Crystal record: Ti2WPt3 (P3m1)

This crystal was derived from Ti2NbCo3 (P3m1; itself made from Ti by substitution) by replacing Nb by W, then replacing Co by Pt.

Method
We optimised the atoms and lattice with plane-wave r2SCAN in VASP, keeping the symmetry. For comparison we relaxed it with PBEsol (VASP) and the machine-learned potential PET-OMat-S.

Computing times, on virtual CPUs of a shared AMD EPYC server
Method | k-points | One run
r2SCAN (VASP) | 15×15×3 | not given
r2SCAN (GPAW) | 15×15×3 | 12 min on 8 CPUs
PBEsol (VASP) | 15×15×3 | not given
RPA@PBEsol (VASP) | n/a | not given
PET-OMat-S | n/a | 1.7 s on 1 CPU
One run is the wall time to compute the 6-atom cell from scratch, at fixed geometry with those k-points, plus any analysis of its bands, orbitals and charges, which differs between methods. The RPA's time for a cell covers about twenty starts of its program, on the primitive cell and several k-meshes, which count as one run.

A machine-learned potential finds that this structure, once disturbed, distorts and gains at least 128 meV per atom. r2SCAN tends to overstate a metal's moments. The density of states is a broadened average over interpolated bands, and can be 20% or more from the value at the Fermi level itself. The spins were started parallel, and another order may lie lower.

Structure
data_Ti2WPt3
_symmetry_space_group_name_H-M 'P3m1'
_symmetry_Int_Tables_number 156
_cell_length_a 2.837
_cell_length_b 2.837
_cell_length_c 13.507
_cell_angle_alpha 90
_cell_angle_beta 90
_cell_angle_gamma 120
loop_
_atom_site_label
_atom_site_fract_x
_atom_site_fract_y
_atom_site_fract_z
Ti1 0.3333 0.6667 0.084
Ti2 0.6667 0.3333 0.5782
Pt1 0.6667 0.3333 0.2403
Pt2 0.3333 0.6667 0.4214
Pt3 0.6667 0.3333 0.9221
W1 0.3333 0.6667 0.754

Properties
Property | Method and value
Formation energy (eV/atom) | r2SCAN gives −0.403, PBEsol gives −0.381, PET-OMat-S gives −0.381
Spin moment per atom (μB) | r2SCAN gives 0.28, PBEsol gives 0.11
Volume per atom (Å³) | r2SCAN gives 15.69, PBEsol gives 15.27, PET-OMat-S gives 15.81
Bulk modulus (GPa) | PET-OMat-S gives 193
Density of states at E_F (states/eV per atom) | r2SCAN gives 0.69, PBEsol gives 1.09

It has no band gap in r2SCAN, and the states at the Fermi level are mainly Ti d and Pt d.

Stability
At 0 K, PET-OMat-S finds no imaginary vibration in a supercell of 24 atoms. The RPA's numerical error is about 5 meV per atom in a crystal with a clear gap and 15 in one without (40 in a magnetic metal), or at times three times that, so it doesn't resolve smaller differences. In RPA@PBEsol (VASP), at the r2SCAN geometry and so with some strain energy, this crystal's formation energy from the elements is −0.367 eV/atom.